Computed properties of ScIrGa (P-62m)

The starting structure is a calculated one from the Alexandria database (agm002238879).

Structure relaxed by r2SCAN in our DFT code. Also run on that structure: the hybrid HSE06 (our DFT code). Relaxed separately: PBEsol (our DFT code) and the machine-learned potential PET-OMat-S.

Computing times, on virtual CPUs of a shared AMD EPYC server
Method | k-points | One run
r2SCAN (our DFT code) | 5×5×8 | 50 s on 1 CPU
r2SCAN (GPAW) | 5×5×8 | not given
PBEsol (our DFT code) | 5×5×8 | 24 s on 1 CPU
TASK (VASP) | 5×5×8 | not given
r2SCAN+SOC (our DFT code) | 5×5×8 | 70 s on 2 CPUs
HSE06 (our DFT code) | 5×5×8 | 2.4 min on 6 CPUs
PET-OMat-S | n/a | under 1 s on 1 CPU
One run is the wall time to compute the 9-atom cell from scratch, at fixed geometry with those k-points, plus any analysis of its bands, orbitals and charges, which differs between methods.

HSE06 tends to make a metal's bands too wide and its moments too large, so a GGA is often nearer to measurement. The density of states is a broadened average over interpolated bands, and can be 20% or more from the value at the Fermi level itself.

Formation energy (eV/atom): r2SCAN gives −0.926, PBEsol gives −0.838, PET-OMat-S gives −0.826
Volume per atom (Å³): r2SCAN gives 16.99, PBEsol gives 16.64, PET-OMat-S gives 17.34
Bulk modulus (GPa): PBEsol gives 99, PET-OMat-S gives 130
Density of states at E_F (states/eV per atom): r2SCAN gives 0.62, HSE06 gives 0.50, PBEsol gives 0.70
Highest phonon at Γ (cm⁻¹): PBEsol gives 259, PET-OMat-S gives 239

It has no band gap in r2SCAN. It has none in HSE06 either.

A sample of this composition has been made, with a cell that fits P63/mcm (Heletta et al., 2019).

At 0 K, PBEsol finds no imaginary vibration at the zone centre.

The crystal is hexagonal (P-62m). Its primitive cell in fractional coordinates:
a, b, c = 6.935, 6.935, 3.671 Å; α, β, γ = 90°, 90°, 120°
Sc 0 0.5963 0
Sc 0.5963 0 0
Sc 0.4037 0.4037 0
Ga 0 0.2586 0.5
Ga 0.2586 0 0.5
Ga 0.7414 0.7414 0.5
Ir 0 0 0
Ir 0.6667 0.3333 0.5
Ir 0.3333 0.6667 0.5